Computed properties of AgNaNiF4 (I4mm)

This crystal was modelled from KNaNiF4 (I4mm; itself made from K2NiF4 by substitution) by replacing K by Ag.

PBEsol: plane-wave DFT (GPAW), gave the structure
SevenNet-0: machine-learned potential, relaxed for itself

Computing times, on virtual CPUs of a shared server
Method | k-points | One run
PBEsol (GPAW) | 6×6×6 | 2.4 min on 6 CPUs
SevenNet-0 | n/a | under 1 s on 1 CPU
One run is the wall time to compute the 7-atom cell from scratch, at fixed geometry with those k-points, plus any analysis of its bands, orbitals and charges, which differs between methods.

A machine-learned potential finds that this structure, once disturbed, distorts and gains at least 30 meV per atom. The spins were started parallel, and another order may lie lower.

The crystal is tetragonal (I4mm). Its primitive cell in JSON:
{"lattice_angstrom": [[2.7741, 0.0, 2.7741], [2.7741, 0.0, -2.7741], [0.0, 5.9254, 2.7741]], "species": ["F", "F", "F", "F", "Na", "Ag", "Ni"], "fractional": [[0.0068, 0.4932, 0.9864], [0.5068, 0.9932, 0.9864], [0.1647, 0.8353, 0.6706], [0.8298, 0.1702, 0.3405], [0.6428, 0.3572, 0.7143], [0.3533, 0.6467, 0.2935], [0.9959, 0.0041, 0.0083]]}

Ni has 6 F at 1.97 to 2.00 Å.

Method | Band gap (eV) | Formation energy (eV/atom) | Spin moment per atom (μB) | Volume per atom (Å³)
PBEsol | 0.46 | −1.655 | 0.29 | 13.03
SevenNet-0 | n/a | n/a | n/a | 13.86

In PBEsol the valence edge is mainly Ni d and F p; the conduction edge is mainly Ni d. In Quantum ESPRESSO, PBEsol gives a band gap of 0.31 eV.

At 0 K, SevenNet-0 finds it unstable, with imaginary vibration at the zone centre (down to 31i cm⁻¹).